Relaxed structures from a DFT study of 3C-SiC (F-43m) with B on 3.7% of the C sites (1.8×10²¹ cm⁻³); periodic array of neutral dopants, at the undoped r2SCAN lattice

They can include metastable forms, forms that only their symmetry keeps from distorting, and reference structures, such as a clean host or a free molecule. Many lattices were held, and may come from another functional.

A doped cell (BSi27C26), relaxed in r2SCAN on the undoped crystal's lattice:
{"group": "F-43m", "cell": {"a": 13.07}, "sites": [["B", "4d", 0.25, 0.25, 0.75], ["C", "16e", 0.0833, 0.0833, 0.0833], ["C", "16e", 0.0833, 0.0833, 0.4167], ["C", "24g", 0.0833, 0.25, 0.25], ["C", "48h", 0.0823, 0.0823, 0.7499], ["Si", "4b", 0, 0, 0.5], ["Si", "16e", 0.1648, 0.1648, 0.8352], ["Si", "16e", 0.1667, 0.1667, 0.1667], ["Si", "24f", 0, 0, 0.1666], ["Si", "48h", 0, 0.1667, 0.6667]]}

A doped cell (BSi27C26, net moment 0.8 μB), relaxed in r2SCAN on the undoped crystal's lattice:
{"group": "F-43m", "cell": {"a": 13.07}, "sites": [["B", "4d", 0.25, 0.25, 0.75], ["C", "16e", 0.0833, 0.0833, 0.0833], ["C", "16e", 0.0833, 0.0833, 0.4167], ["C", "24g", 0.0833, 0.25, 0.25], ["C", "48h", 0.0823, 0.0823, 0.7499], ["Si", "4b", 0, 0, 0.5], ["Si", "16e", 0.1648, 0.1648, 0.8352], ["Si", "16e", 0.1667, 0.1667, 0.1667], ["Si", "24f", 0, 0, 0.1666], ["Si", "48h", 0, 0.1667, 0.6667]]}
